Relaxed structures: Mo4NiCuAl10

One point defect at a time was put into Mo4NiCuAl10: Al vacancy (next to 6 Al, 2 Cu and 4 Mo); Mo-on-Al antisite (next to 8 Al and 4 Mo); Mo vacancy (site 1 of 3). The perfect cell has 32 atoms. Its lattice was held, and the atoms relaxed.

A neutral Al vacancy (next to 6 Al, 2 Cu and 4 Mo) in Mo4NiCuAl10 (Pmmm), 32-atom cell, spin-polarized, relaxed in r2SCAN:
{"group": "Amm2", "cell": {"a": 7.499, "b": 7.501, "c": 16.395}, "sites": [["Al", "2a", 0, 0, 0.1203], ["Al", "2a", 0, 0, 0.3816], ["Al", "2a", 0, 0, 0.881], ["Al", "2b", 0.5, 0, 0.1191], ["Al", "2b", 0.5, 0, 0.3792], ["Al", "2b", 0.5, 0, 0.621], ["Al", "2b", 0.5, 0, 0.881], ["Al", "4c", 0.2426, 0, 0.7464], ["Al", "4c", 0.252, 0, 0.2478], ["Al", "8f", 0.2355, 0.2388, 0.6193], ["Al", "8f", 0.2514, 0.2499, 0.8808], ["Cu", "4d", 0, 0.2439, 0.4994], ["Mo", "4c", 0.2514, 0, 0.001], ["Mo", "4c", 0.2588, 0, 0.499], ["Mo", "4d", 0, 0.2439, 0.2532], ["Mo", "4e", 0.5, 0.2478, 0.7513], ["Ni", "4e", 0.5, 0.2497, 0.5005]]}

A neutral Al vacancy (next to 6 Al, 2 Cu and 4 Mo) in Mo4NiCuAl10 (Pmmm), 32-atom cell, spin-polarized, relaxed in PBEsol:
{"group": "Amm2", "cell": {"a": 7.48, "b": 7.483, "c": 16.378}, "sites": [["Al", "2a", 0, 0, 0.1204], ["Al", "2a", 0, 0, 0.382], ["Al", "2a", 0, 0, 0.8817], ["Al", "2b", 0.5, 0, 0.1178], ["Al", "2b", 0.5, 0, 0.3806], ["Al", "2b", 0.5, 0, 0.6181], ["Al", "2b", 0.5, 0, 0.8822], ["Al", "4c", 0.2427, 0, 0.7459], ["Al", "4c", 0.253, 0, 0.2474], ["Al", "8f", 0.2318, 0.2356, 0.618], ["Al", "8f", 0.2525, 0.2499, 0.3811], ["Cu", "4d", 0, 0.2416, 0.5006], ["Mo", "4c", 0.2489, 0, 0.0009], ["Mo", "4c", 0.2591, 0, 0.4974], ["Mo", "4d", 0, 0.2439, 0.2533], ["Mo", "4e", 0.5, 0.2468, 0.7509], ["Ni", "4e", 0.5, 0.2462, 0.0042]]}

A neutral Mo-on-Al antisite (next to 8 Al and 4 Mo) in Mo4NiCuAl10 (Pmmm), 32-atom cell, relaxed in r2SCAN:
{"group": "Cmm2", "cell": {"a": 7.501, "b": 16.395, "c": 7.499}, "sites": [["Al", "2a", 0, 0, 0.2504], ["Al", "2a", 0, 0, 0.7485], ["Al", "2b", 0, 0.5, 0.2517], ["Al", "4e", 0, 0.1307, 0.0016], ["Al", "4e", 0, 0.1329, 0.4982], ["Al", "4e", 0, 0.3683, 0.499], ["Al", "4e", 0, 0.3703, 0.0007], ["Al", "8f", 0.2477, 0.1314, 0.2524], ["Al", "8f", 0.2486, 0.131, 0.7472], ["Cu", "4c", 0.25, 0.25, 0.0001], ["Mo", "2b", 0, 0.5, 0.7464], ["Mo", "4d", 0.2449, 0, 0.4967], ["Mo", "4d", 0.2461, 0, 0.0029], ["Mo", "4e", 0, 0.2502, 0.7506], ["Mo", "4e", 0, 0.2517, 0.25], ["Ni", "4c", 0.25, 0.25, 0.5026]]}

A neutral Mo-on-Al antisite (next to 8 Al and 4 Mo) in Mo4NiCuAl10 (Pmmm), 32-atom cell, relaxed in PBEsol:
{"group": "Cmm2", "cell": {"a": 7.483, "b": 16.378, "c": 7.48}, "sites": [["Al", "2a", 0, 0, 0.2503], ["Al", "2a", 0, 0, 0.7484], ["Al", "2b", 0, 0.5, 0.2514], ["Al", "4e", 0, 0.1309, 0.0014], ["Al", "4e", 0, 0.1331, 0.4985], ["Al", "4e", 0, 0.3685, 0.4994], ["Al", "4e", 0, 0.3703, 0.0002], ["Al", "8f", 0.248, 0.1315, 0.2522], ["Al", "8f", 0.2492, 0.131, 0.7474], ["Cu", "4c", 0.25, 0.25, 0], ["Mo", "2b", 0, 0.5, 0.7467], ["Mo", "4d", 0.2456, 0, 0.4972], ["Mo", "4d", 0.2465, 0, 0.0021], ["Mo", "4e", 0, 0.2502, 0.7506], ["Mo", "4e", 0, 0.2516, 0.2501], ["Ni", "4c", 0.25, 0.25, 0.5027]]}

A neutral Mo vacancy (site 1 of 3) in Mo4NiCuAl10 (Pmmm), 32-atom cell, relaxed in r2SCAN:
{"group": "Cmmm", "cell": {"a": 7.501, "b": 16.395, "c": 7.499}, "sites": [["Al", "8n", 0, 0.1331, 0.2585], ["Al", "8n", 0, 0.3694, 0.2585], ["Al", "8o", 0.2391, 0, 0.2393], ["Al", "8p", 0.2357, 0.3657, 0], ["Al", "8q", 0.2488, 0.3693, 0.5], ["Cu", "4i", 0, 0.2414, 0], ["Mo", "2b", 0, 0.5, 0], ["Mo", "2c", 0, 0.5, 0.5], ["Mo", "2d", 0, 0, 0.5], ["Mo", "8m", 0.25, 0.25, 0.2517], ["Ni", "4j", 0, 0.2386, 0.5]]}

A neutral Mo vacancy (site 1 of 3) in Mo4NiCuAl10 (Pmmm), 32-atom cell, relaxed in PBEsol:
{"group": "Cmmm", "cell": {"a": 7.483, "b": 16.378, "c": 7.48}, "sites": [["Al", "8n", 0, 0.1332, 0.2573], ["Al", "8n", 0, 0.3692, 0.2586], ["Al", "8o", 0.2383, 0, 0.2383], ["Al", "8p", 0.2361, 0.3655, 0], ["Al", "8q", 0.2488, 0.3693, 0.5], ["Cu", "4i", 0, 0.2424, 0], ["Mo", "2b", 0, 0.5, 0], ["Mo", "2c", 0, 0.5, 0.5], ["Mo", "2d", 0, 0, 0.5], ["Mo", "8m", 0.25, 0.25, 0.2522], ["Ni", "4j", 0, 0.2381, 0.5]]}
